Crystal record: KNaGeAs2 (Ima2)

The starting structure is that of K2GeAs2 (Ibam), with half of the K replaced by Na in one ordered arrangement.

The geometry is from PBE (VASP, 500 eV cutoff) under symmetry constraints. Single-point runs followed with the hybrid HSE06@PBE (GPAW) and r2SCAN+D3(BJ) (VASP). Values from the machine-learned potential PET-OMAD-S+D3(BJ) follow a separate relaxation.

Computing times, on virtual CPUs of a shared server
Method | k-points | One run
PBE (VASP) | 5×5×5 | not given
r2SCAN+D3(BJ) (VASP) | 5×5×5 | not given
HSE06@PBE (GPAW) | 3×3×3 | 4 min on 2 CPUs
PET-OMAD-S+D3(BJ) | n/a | under 1 s on 1 CPU
One run is the wall time to compute the 10-atom cell from scratch, at fixed geometry with those k-points, plus any analysis of its bands, orbitals and charges, which differs between methods.

In PBE, the valence edge lies off the points of symmetry and was only roughly located, which at times puts the hole mass 10% or more off.

Property | Method and value
Band gap (eV) | PBE gives 0.70, HSE06@PBE gives 1.31, r2SCAN+D3(BJ) gives 0.94
Formation energy (eV/atom) | PBE gives −0.328, PET-OMAD-S+D3(BJ) gives −0.305
Volume per atom (Å³) | PBE gives 29.26, PET-OMAD-S+D3(BJ) gives 26.04
Harmonic-mean hole mass (m_e) | PBE gives 1.40

In PBE the gap is nearly direct; the valence edge is mainly As p.

At 0 K, PET-OMAD-S+D3(BJ) finds almost no stiffness against one strain.

{"space_group": "Ima2 (No. 46)", "abc_angstrom": [6.65, 6.8, 12.94], "angles": [90, 90, 90], "sites": [["Na", "4b", 0.25, 0.6575, 0.1112], ["K", "4b", 0.25, 0.336, 0.3921], ["Ge", "4a", 0, 0, 0.2492], ["As", "4b", 0.25, 0.1768, 0.1409], ["As", "4b", 0.75, 0.1811, 0.3567]]}

K has 6 As at 3.22 to 3.55 and 2 Ge at 3.38 Å; Na has 6 As at 3.29 to 3.55 and 2 Ge at 3.37 Å.